Relaxed structures: RuCoGa2

Films of RuCoGa2 with (110) faces were cut to different thicknesses. Each has the bulk's composition, and bare surfaces. The in-plane lattice was held at the bulk's, and all atoms relaxed.

RuCoGa2 (Fm-3m), relaxed in r2SCAN (our DFT code):
{"group": "Fm-3m", "cell": {"a": 5.859}, "sites": [["Co", "4a", 0, 0, 0], ["Ga", "8c", 0.25, 0.25, 0.25], ["Ru", "4b", 0, 0, 0.5]]}

RuCoGa2 (Fm-3m), relaxed in LDA (our DFT code):
{"group": "Fm-3m", "cell": {"a": 5.791}, "sites": [["Co", "4a", 0, 0, 0], ["Ga", "8c", 0.25, 0.25, 0.25], ["Ru", "4b", 0, 0, 0.5]]}

RuCoGa2 (Fm-3m), relaxed in r2SCAN+rVV10 (our DFT code):
{"group": "Fm-3m", "cell": {"a": 5.841}, "sites": [["Co", "4a", 0, 0, 0], ["Ga", "8c", 0.25, 0.25, 0.25], ["Ru", "4b", 0, 0, 0.5]]}

The (110) surface of RuCoGa2 (Fm-3m), 4.1 Å film, spin-polarized, relaxed in r2SCAN (our DFT code):
8
Lattice="4.1427 0 0 0 5.8587 0 0 0 15.0662" pbc="T T F"
Ga 0 1.381 6.202
Ga 0 4.478 6.202
Co 2.071 2.929 6.608
Ru 2.071 0 6.777
Ru 0 2.929 8.289
Co 0 0 8.458
Ga 2.071 1.548 8.864
Ga 2.071 4.31 8.864

The (110) surface of RuCoGa2 (Fm-3m), 4.1 Å film, spin-polarized, relaxed in PBEsol (GPAW):
8
Lattice="4.1443 0 0 0 5.861 0 0 0 15.0662" pbc="T T F"
Ga 0 1.462 6.237
Ga 0 4.399 6.237
Ru 2.072 0 6.715
Co 2.072 2.93 6.741
Co 0 0 8.325
Ru 0 2.93 8.351
Ga 2.072 1.468 8.83
Ga 2.072 4.393 8.83

The (110) surface of RuCoGa2 (Fm-3m), 4.1 Å film, spin-polarized, relaxed in LDA (our DFT code):
8
Lattice="4.0946 0 0 0 5.7907 0 0 0 15.0662" pbc="T T F"
Ga 0 1.484 6.27
Ga 0 4.307 6.27
Ru 2.047 0 6.676
Co 2.047 2.895 6.788
Co 0 0 8.279
Ru 0 2.895 8.39
Ga 2.047 1.411 8.796
Ga 2.047 4.379 8.796

The (110) surface of RuCoGa2 (Fm-3m), 4.1 Å film, spin-polarized, relaxed in r2SCAN+rVV10 (our DFT code):
8
Lattice="4.1302 0 0 0 5.841 0 0 0 15.0662" pbc="T T F"
Ga 0 1.383 6.199
Ga 0 4.458 6.199
Co 2.065 2.921 6.615
Ru 2.065 0 6.776
Ru 0 2.921 8.29
Co 0 0 8.451
Ga 2.065 1.537 8.867
Ga 2.065 4.304 8.867

The (110) surface of RuCoGa2 (Fm-3m), 6.2 Å film, spin-polarized, relaxed in r2SCAN (our DFT code):
12
Lattice="4.1427 0 0 0 5.8587 0 0 0 17.1323" pbc="T T F"
Ga 0 1.456 6.378
Ga 0 4.403 6.378
Ru 2.071 0 6.49
Co 2.071 2.929 6.638
Co 0 0 8.566
Ga 2.071 1.374 8.566
Ru 0 2.929 8.566
Ga 2.071 4.485 8.566
Co 2.071 2.929 10.494
Ru 2.071 0 10.643
Ga 0 1.456 10.754
Ga 0 4.403 10.754

The (110) surface of RuCoGa2 (Fm-3m), 6.2 Å film, spin-polarized, relaxed in PBEsol (GPAW):
12
Lattice="4.1443 0 0 0 5.861 0 0 0 17.1323" pbc="T T F"
Ga 0 1.488 6.376
Ga 0 4.373 6.376
Ru 2.072 0 6.538
Co 2.072 2.93 6.647
Co 0 0 8.566
Ga 2.072 1.427 8.566
Ru 0 2.93 8.566
Ga 2.072 4.434 8.566
Co 2.072 2.93 10.485
Ru 2.072 0 10.594
Ga 0 1.488 10.756
Ga 0 4.373 10.756

The (110) surface of RuCoGa2 (Fm-3m), 6.2 Å film, spin-polarized, relaxed in LDA (our DFT code) (doubtful):
12
Lattice="4.0946 0 0 0 5.7907 0 0 0 17.1323" pbc="T T F"
Ga 0 1.48 6.405
Ga 0 4.31 6.405
Ru 2.047 0 6.565
Co 2.047 2.895 6.681
Co 0 0 8.566
Ga 2.047 1.412 8.566
Ru 0 2.895 8.566
Ga 2.047 4.378 8.566
Co 2.047 2.895 10.452
Ru 2.047 0 10.567
Ga 0 1.48 10.727
Ga 0 4.31 10.727

The (110) surface of RuCoGa2 (Fm-3m), 6.2 Å film, spin-polarized, relaxed in r2SCAN+rVV10 (our DFT code):
12
Lattice="4.1302 0 0 0 5.841 0 0 0 17.1323" pbc="T T F"
Ga 0 1.455 6.381
Ga 0 4.386 6.381
Ru 2.065 0 6.495
Co 2.065 2.921 6.642
Co 0 0 8.566
Ga 2.065 1.37 8.566
Ru 0 2.921 8.566
Ga 2.065 4.471 8.566
Co 2.065 2.921 10.49
Ru 2.065 0 10.638
Ga 0 1.455 10.752
Ga 0 4.386 10.752

The (110) surface of RuCoGa2 (Fm-3m), 8.3 Å film, relaxed in r2SCAN (our DFT code):
16
Lattice="4.1427 0 0 0 5.8587 0 0 0 19.1985" pbc="T T F"
Ga 0 1.494 6.389
Ga 0 4.365 6.389
Ru 2.071 0 6.532
Co 2.071 2.929 6.615
Co 0 0 8.582
Ga 2.071 1.45 8.563
Ru 0 2.929 8.585
Ga 2.071 4.409 8.563
Ru 2.071 0 10.614
Ga 0 1.479 10.636
Co 2.071 2.929 10.617
Ga 0 4.38 10.636
Co 0 0 12.583
Ru 0 2.929 12.666
Ga 2.071 1.436 12.81
Ga 2.071 4.423 12.81

The (110) surface of RuCoGa2 (Fm-3m), 8.3 Å film, relaxed in PBEsol (GPAW):
16
Lattice="4.1443 0 0 0 5.861 0 0 0 19.1985" pbc="T T F"
Ga 0 1.486 6.358
Ga 0 4.375 6.358
Ru 2.072 0 6.547
Co 2.072 2.93 6.634
Ru 0 2.93 8.549
Co 0 0 8.579
Ga 2.072 1.446 8.584
Ga 2.072 4.415 8.584
Ru 2.072 0 10.649
Ga 0 1.485 10.615
Co 2.072 2.93 10.62
Ga 0 4.376 10.615
Co 0 0 12.565
Ru 0 2.93 12.652
Ga 2.072 1.445 12.841
Ga 2.072 4.416 12.841

The (110) surface of RuCoGa2 (Fm-3m), 8.3 Å film, relaxed in LDA (our DFT code):
16
Lattice="4.0946 0 0 0 5.7907 0 0 0 19.1985" pbc="T T F"
Ga 0 1.475 6.389
Ga 0 4.316 6.389
Ru 2.047 0 6.586
Co 2.047 2.895 6.683
Co 0 0 8.594
Ga 2.047 1.427 8.6
Ru 0 2.895 8.558
Ga 2.047 4.364 8.6
Ru 2.047 0 10.64
Ga 0 1.469 10.599
Co 2.047 2.895 10.605
Ga 0 4.322 10.599
Co 0 0 12.516
Ru 0 2.895 12.612
Ga 2.047 1.421 12.809
Ga 2.047 4.37 12.809

The (110) surface of RuCoGa2 (Fm-3m), 8.3 Å film, relaxed in r2SCAN+rVV10 (our DFT code):
16
Lattice="4.1302 0 0 0 5.841 0 0 0 19.1985" pbc="T T F"
Ga 0 1.491 6.39
Ga 0 4.35 6.39
Ru 2.065 0 6.539
Co 2.065 2.921 6.623
Co 0 0 8.583
Ga 2.065 1.445 8.568
Ru 0 2.921 8.583
Ga 2.065 4.396 8.568
Ru 2.065 0 10.615
Ga 0 1.476 10.631
Co 2.065 2.921 10.615
Ga 0 4.366 10.631
Co 0 0 12.576
Ru 0 2.921 12.66
Ga 2.065 1.43 12.808
Ga 2.065 4.411 12.808

The (110) surface of RuCoGa2 (Fm-3m), 10.3 Å film, relaxed in r2SCAN (our DFT code):
20
Lattice="4.1427 0 0 0 5.8587 0 0 0 21.2647" pbc="T T F"
Ga 0 1.498 6.393
Ga 0 4.361 6.393
Ru 2.071 0 6.532
Co 2.071 2.929 6.61
Co 0 0 8.575
Ga 2.071 1.454 8.558
Ru 0 2.929 8.588
Ga 2.071 4.405 8.558
Ru 2.071 0 10.632
Ga 0 1.465 10.632
Co 2.071 2.929 10.632
Ga 0 4.394 10.632
Co 0 0 12.689
Ga 2.071 1.454 12.707
Ru 0 2.929 12.677
Ga 2.071 4.405 12.707
Ru 2.071 0 14.733
Co 2.071 2.929 14.655
Ga 0 1.498 14.872
Ga 0 4.361 14.872

The (110) surface of RuCoGa2 (Fm-3m), 10.3 Å film, relaxed in PBEsol (GPAW):
20
Lattice="4.1443 0 0 0 5.861 0 0 0 21.2647" pbc="T T F"
Ga 0 1.49 6.369
Ga 0 4.371 6.369
Ru 2.072 0 6.536
Co 2.072 2.93 6.616
Co 0 0 8.579
Ga 2.072 1.454 8.563
Ru 0 2.93 8.57
Ga 2.072 4.407 8.563
Ru 2.072 0 10.632
Ga 0 1.472 10.632
Co 2.072 2.93 10.632
Ga 0 4.389 10.632
Co 0 0 12.685
Ga 2.072 1.454 12.702
Ru 0 2.93 12.695
Ga 2.072 4.407 12.702
Co 2.072 2.93 14.649
Ru 2.072 0 14.728
Ga 0 1.49 14.896
Ga 0 4.371 14.896

The (110) surface of RuCoGa2 (Fm-3m), 10.3 Å film, relaxed in LDA (our DFT code):
20
Lattice="4.0946 0 0 0 5.7907 0 0 0 21.2647" pbc="T T F"
Ga 0 1.48 6.415
Ga 0 4.31 6.415
Ru 2.047 0 6.587
Co 2.047 2.895 6.676
Co 0 0 8.608
Ga 2.047 1.436 8.589
Ru 0 2.895 8.597
Ga 2.047 4.355 8.589
Ru 2.047 0 10.632
Ga 0 1.454 10.632
Co 2.047 2.895 10.632
Ga 0 4.336 10.632
Co 0 0 12.657
Ga 2.047 1.436 12.676
Ru 0 2.895 12.668
Ga 2.047 4.355 12.676
Co 2.047 2.895 14.589
Ru 2.047 0 14.677
Ga 0 1.48 14.85
Ga 0 4.31 14.85

The (110) surface of RuCoGa2 (Fm-3m), 10.3 Å film, relaxed in r2SCAN+rVV10 (our DFT code):
20
Lattice="4.1302 0 0 0 5.841 0 0 0 21.2647" pbc="T T F"
Ga 0 1.495 6.398
Ga 0 4.346 6.398
Ru 2.065 0 6.54
Co 2.065 2.921 6.619
Co 0 0 8.58
Ga 2.065 1.449 8.564
Ru 0 2.921 8.591
Ga 2.065 4.392 8.564
Ru 2.065 0 10.632
Ga 0 1.461 10.632
Co 2.065 2.921 10.632
Ga 0 4.38 10.632
Co 0 0 12.685
Ga 2.065 1.449 12.7
Ru 0 2.921 12.674
Ga 2.065 4.392 12.7
Co 2.065 2.921 14.646
Ru 2.065 0 14.724
Ga 0 1.495 14.867
Ga 0 4.346 14.867
